Relaxed structures: Nb14WRh

One point defect at a time was put into Nb14WRh: Nb vacancy (site 2 of 6); Nb vacancy (site 4 of 6); W-on-Nb antisite (site 4 of 6). The perfect cell has 32 atoms. Its lattice was held, and the atoms relaxed.

A neutral Nb vacancy (site 2 of 6) in Nb14WRh (Cmmm), 32-atom cell, relaxed in r2SCAN:
{"group": "Immm", "cell": {"a": 6.515, "b": 9.327, "c": 18.445}, "sites": [["Nb", "2b", 0, 0.5, 0.5], ["Nb", "2c", 0, 0, 0.5], ["Nb", "2d", 0, 0.5, 0], ["Nb", "8k", 0.25, 0.25, 0.25], ["Nb", "8l", 0, 0.2511, 0.1275], ["Nb", "8l", 0, 0.2517, 0.3745], ["Nb", "8m", 0.2421, 0, 0.1263], ["Nb", "8m", 0.2469, 0, 0.3728], ["Nb", "8n", 0.2489, 0.245, 0], ["Rh", "4j", 0, 0.5, 0.2502], ["W", "4i", 0, 0, 0.2494]]}

A neutral Nb vacancy (site 2 of 6) in Nb14WRh (Cmmm), 32-atom cell, relaxed in PBEsol:
{"group": "Immm", "cell": {"a": 6.474, "b": 9.224, "c": 18.286}, "sites": [["Nb", "2b", 0, 0.5, 0.5], ["Nb", "2c", 0, 0, 0.5], ["Nb", "2d", 0, 0.5, 0], ["Nb", "8k", 0.25, 0.25, 0.25], ["Nb", "8l", 0, 0.2508, 0.1272], ["Nb", "8l", 0, 0.2523, 0.3741], ["Nb", "8m", 0.2431, 0, 0.126], ["Nb", "8m", 0.247, 0, 0.3734], ["Nb", "8n", 0.2487, 0.2453, 0], ["Rh", "4j", 0, 0.5, 0.2501], ["W", "4i", 0, 0, 0.2496]]}

A neutral Nb vacancy (site 4 of 6) in Nb14WRh (Cmmm), 32-atom cell, relaxed in r2SCAN:
{"group": "C2/m", "cell": {"a": 11.377, "b": 18.445, "c": 6.515, "beta": 124.93}, "sites": [["Nb", "2a", 0, 0, 0], ["Nb", "2b", 0, 0.5, 0], ["Nb", "2d", 0, 0.5, 0.5], ["Nb", "4e", 0.25, 0.25, 0], ["Nb", "4f", 0.25, 0.25, 0.5], ["Nb", "4g", 0, 0.2528, 0], ["Nb", "4h", 0, 0.2485, 0.5], ["Nb", "8j", 0.0006, 0.3771, 0.2502], ["Nb", "8j", 0.0012, 0.1204, 0.2524], ["Nb", "8j", 0.2467, 0.1216, 0.2499], ["Nb", "8j", 0.248, 0.1189, 0.7478], ["Rh", "4i", 0.2497, 0, 0.0015], ["W", "4i", 0.2492, 0.5, 0.5008]]}

A neutral Nb vacancy (site 4 of 6) in Nb14WRh (Cmmm), 32-atom cell, relaxed in PBEsol:
{"group": "C2/m", "cell": {"a": 11.269, "b": 18.286, "c": 6.474, "beta": 125.06}, "sites": [["Nb", "2a", 0, 0, 0], ["Nb", "2b", 0, 0.5, 0], ["Nb", "2d", 0, 0.5, 0.5], ["Nb", "4e", 0.25, 0.25, 0], ["Nb", "4f", 0.25, 0.25, 0.5], ["Nb", "4g", 0, 0.2522, 0], ["Nb", "4h", 0, 0.2489, 0.5], ["Nb", "8j", 0.0003, 0.3772, 0.25], ["Nb", "8j", 0.0009, 0.1206, 0.2521], ["Nb", "8j", 0.247, 0.122, 0.2497], ["Nb", "8j", 0.2478, 0.1197, 0.7473], ["Rh", "4i", 0.2493, 0, 0.0004], ["W", "4i", 0.2499, 0.5, 0.5007]]}

A neutral W-on-Nb antisite (site 4 of 6) in Nb14WRh (Cmmm), 32-atom cell, relaxed in r2SCAN:
{"group": "C2/m", "cell": {"a": 11.377, "b": 18.445, "c": 6.515, "beta": 124.93}, "sites": [["Nb", "2a", 0, 0, 0], ["Nb", "2b", 0, 0.5, 0], ["Nb", "2d", 0, 0.5, 0.5], ["Nb", "4e", 0.25, 0.25, 0], ["Nb", "4f", 0.25, 0.25, 0.5], ["Nb", "4g", 0, 0.2501, 0], ["Nb", "4h", 0, 0.2501, 0.5], ["Nb", "8j", 0.0004, 0.3769, 0.2503], ["Nb", "8j", 0.0005, 0.1222, 0.7488], ["Nb", "8j", 0.249, 0.121, 0.7485], ["Nb", "8j", 0.2499, 0.1214, 0.2542], ["Rh", "4i", 0.2489, 0, 0.0006], ["W", "2c", 0, 0, 0.5], ["W", "4i", 0.2468, 0, 0.5017]]}

A neutral W-on-Nb antisite (site 4 of 6) in Nb14WRh (Cmmm), 32-atom cell, relaxed in PBEsol:
{"group": "C2/m", "cell": {"a": 11.269, "b": 18.286, "c": 6.474, "beta": 125.06}, "sites": [["Nb", "2a", 0, 0, 0], ["Nb", "2b", 0, 0.5, 0], ["Nb", "2d", 0, 0.5, 0.5], ["Nb", "4e", 0.25, 0.25, 0], ["Nb", "4f", 0.25, 0.25, 0.5], ["Nb", "4g", 0, 0.2502, 0], ["Nb", "4h", 0, 0.2501, 0.5], ["Nb", "8j", 0.0001, 0.377, 0.2499], ["Nb", "8j", 0.0006, 0.1223, 0.7491], ["Nb", "8j", 0.249, 0.1215, 0.7483], ["Nb", "8j", 0.2499, 0.1218, 0.2535], ["Rh", "4i", 0.2487, 0, 0.9998], ["W", "2c", 0, 0, 0.5], ["W", "4i", 0.2472, 0, 0.5012]]}
